Relaxed structures: Mo3Pt

Superlattices of Mo3Pt and Mo3Ir were built with (001) interfaces. Each has n planes of Pt and then n of Ir, and n was varied. Each stands free: its atoms and lattice relaxed, so the two kinds of layer share one in-plane lattice. The two pure crystals are given unstrained, in the same structure.

Mo6IrPt (Pm-3), 1 + 1 superlattice, relaxed in PBE (VASP):
{"group": "Pm-3", "cell": {"a": 5.001}, "sites": [["Ir", "1a", 0, 0, 0], ["Mo", "6f", 0, 0.5, 0.2487], ["Pt", "1b", 0.5, 0.5, 0.5]]}

Mo3Ir (Pm-3n), relaxed in PBE (VASP):
{"group": "Pm-3n", "cell": {"a": 4.991}, "sites": [["Ir", "2a", 0, 0, 0], ["Mo", "6c", 0, 0.5, 0.25]]}
